Relaxed structures: VMo2CrN4

Shear strain was applied to VMo2CrN4 between [11-20] and [0001]. The strain is the decrease of the right angle between them, in hundredths of a radian. Only the atoms relaxed in the strained cells.

VMo2CrN4 (P-6m2), +1.8% shear strain between [11-20] and [0001], relaxed in PBEsol (VASP):
{"group": "C2", "cell": {"a": 2.753, "b": 4.769, "c": 10.899, "beta": 91.03}, "sites": [["Cr", "2a", 0, 0, 0], ["Mo", "4c", 0.0026, 0, 0.7512], ["N", "4c", 0.0005, 0.6668, 0.3826], ["N", "4c", 0.0031, 0.3332, 0.8863], ["V", "2b", 0, 0, 0.5]]}

VMo2CrN4 (P-6m2), +3.6% shear strain between [11-20] and [0001], relaxed in PBEsol (VASP):
{"group": "C2", "cell": {"a": 2.754, "b": 4.769, "c": 10.901, "beta": 92.06}, "sites": [["Cr", "2a", 0, 0.0001, 0], ["Mo", "4c", 0.0052, 0.0001, 0.7511], ["N", "4c", 0.0009, 0.6671, 0.3826], ["N", "4c", 0.0062, 0.3327, 0.8862], ["V", "2b", 0, 0, 0.5]]}

VMo2CrN4 (P-6m2), +5.4% shear strain between [11-20] and [0001], relaxed in PBEsol (VASP):
{"group": "C2", "cell": {"a": 2.754, "b": 4.769, "c": 10.903, "beta": 93.09}, "sites": [["Cr", "2a", 0, 0.0003, 0], ["Mo", "4c", 0.0082, 0.0003, 0.7511], ["N", "4c", 0.0011, 0.6676, 0.3826], ["N", "4c", 0.0096, 0.3319, 0.886], ["V", "2b", 0, 0.0001, 0.5]]}
